Relaxed structures: SrZn

The outermost plane of Zn on both faces of a (001) film of SrZn was replaced by Si, Cd or Hg. The film has 16 atoms in its cell. They relaxed, at the in-plane lattice that an earlier step gave it.

A (001) film of SrZn, about 12 Å thick, relaxed in PBEsol:
16
Lattice="8.6125 0 0 0 4.5199 0 0 0 23.6695" pbc="T T F"
Sr 2.527 3.39 6.451
Zn 0.237 1.13 6.851
Sr 5.833 1.13 7.818
Zn 8.305 3.39 7.857
Sr 1.634 1.13 9.609
Zn 4.152 3.39 9.623
Zn 4.616 1.13 10.832
Sr 7.146 3.39 10.986
Sr 2.84 3.39 12.683
Zn 0.31 1.13 12.837
Zn 8.458 3.39 14.046
Sr 5.94 1.13 14.06
Zn 3.998 3.39 15.813
Sr 1.527 1.13 15.852
Zn 4.543 1.13 16.818
Sr 6.834 3.39 17.218

A (001) film of SrZn, about 12 Å thick, with Si for the outermost Zn, relaxed in PBEsol (doubtful: the cells may differ in a second way, such as a distortion that only some of them made, so their differences needn't come from the stated change):
16
Lattice="8.6125 0 0 0 4.5199 0 0 0 23.7652" pbc="T T F"
Sr 5.332 1.13 7.053
Sr 1.215 3.39 7.171
Zn 6.976 3.39 8.355
Si 8.153 1.13 8.804
Zn 4.641 3.39 9.241
Sr 2.502 1.13 9.994
Zn 5.926 1.13 10.348
Sr 8.319 3.39 11.214
Sr 4.012 3.39 12.551
Zn 1.619 1.13 13.418
Sr 6.808 1.13 13.771
Zn 0.335 3.39 14.525
Si 3.847 1.13 14.961
Zn 2.67 3.39 15.41
Sr 5.521 3.39 16.594
Sr 1.025 1.13 16.712

A (001) film of SrZn, about 12 Å thick, with Cd for the outermost Zn, relaxed in PBEsol:
16
Lattice="8.6125 0 0 0 4.5199 0 0 0 23.7652" pbc="T T F"
Sr 2.666 3.39 6.483
Cd 0.237 1.13 6.566
Sr 5.85 1.13 7.939
Zn 8.314 3.39 7.941
Sr 1.584 1.13 9.598
Zn 4.116 3.39 9.667
Zn 4.569 1.13 10.89
Sr 7.115 3.39 11.065
Sr 2.809 3.39 12.7
Zn 0.263 1.13 12.875
Zn 8.422 3.39 14.098
Sr 5.89 1.13 14.167
Sr 1.543 1.13 15.826
Zn 4.008 3.39 15.824
Cd 4.543 1.13 17.199
Sr 6.972 3.39 17.282

A (001) film of SrZn, about 12 Å thick, with Hg for the outermost Zn, relaxed in PBEsol:
16
Lattice="8.6125 0 0 0 4.5199 0 0 0 23.7652" pbc="T T F"
Sr 2.573 3.39 6.414
Hg 0.28 1.13 6.687
Sr 5.828 1.13 7.864
Zn 8.255 3.39 7.984
Sr 1.624 1.13 9.609
Zn 4.149 3.39 9.651
Zn 4.61 1.13 10.867
Sr 7.13 3.39 11.067
Sr 2.824 3.39 12.698
Zn 0.304 1.13 12.898
Zn 8.455 3.39 14.115
Sr 5.93 1.13 14.156
Zn 3.949 3.39 15.781
Sr 1.522 1.13 15.902
Hg 4.586 1.13 17.079
Sr 6.879 3.39 17.351
